Relaxed structures: BiFe2AlO6

In BiFe2AlO6, every Fe atom was replaced by Sc or Ru. Each began in the structure of BiFe2AlO6, and the atoms and the lattice relaxed within its symmetry.

BiFe2AlO6 (R3), spin-polarized, relaxed in r2SCAN (VASP):
{"group": "R3", "cell": {"a": 5.217, "c": 13.945}, "sites": [["Al", "3a", 0, 0, 0.4814], ["Bi", "3a", 0, 0, 0.0059], ["Fe", "3a", 0, 0, 0.2729], ["Fe", "3a", 0, 0, 0.7865], ["O", "9b", 0.0056, 0.6708, 0.5447], ["O", "9b", 0.0292, 0.4287, 0.0551]]}

BiSc2AlO6 (R3), relaxed in r2SCAN (VASP):
{"group": "R3", "cell": {"a": 5.356, "c": 14.452}, "sites": [["Al", "3a", 0, 0, 0.481], ["Bi", "3a", 0, 0, 0.0064], ["O", "9b", 0.0073, 0.6844, 0.5427], ["O", "9b", 0.039, 0.4154, 0.0559], ["Sc", "3a", 0, 0, 0.2735], ["Sc", "3a", 0, 0, 0.7894]]}

BiRu2AlO6 (R3), relaxed in PBE (Quantum ESPRESSO):
{"group": "R3", "cell": {"a": 5.28, "c": 14.397}, "sites": [["Al", "3a", 0, 0, 0.5169], ["Bi", "3a", 0, 0, 0.0046], ["O", "9b", 0.0049, 0.6683, 0.127], ["O", "9b", 0.0799, 0.3674, 0.2761], ["Ru", "3a", 0, 0, 0.2087], ["Ru", "3a", 0, 0, 0.7143]]}

BiSc2AlO6 (R3), held on the lattice of BiFe2AlO6, relaxed in r2SCAN (VASP):
{"group": "R3", "cell": {"a": 5.217, "c": 13.942}, "sites": [["Al", "3a", 0, 0, 0.4811], ["Bi", "3a", 0, 0, 0.0083], ["O", "9b", 0.0107, 0.6552, 0.2108], ["O", "9b", 0.0368, 0.4221, 0.054], ["Sc", "3a", 0, 0, 0.2727], ["Sc", "3a", 0, 0, 0.7897]]}

BiSc2AlO6 (R3), held on the lattice of BiFe2AlO6, relaxed in PBE (Quantum ESPRESSO):
{"group": "R3", "cell": {"a": 5.259, "c": 14.139}, "sites": [["Al", "3a", 0, 0, 0.4813], ["Bi", "3a", 0, 0, 0.0077], ["O", "9b", 0.0091, 0.657, 0.2106], ["O", "9b", 0.0354, 0.4212, 0.0541], ["Sc", "3a", 0, 0, 0.2731], ["Sc", "3a", 0, 0, 0.7898]]}
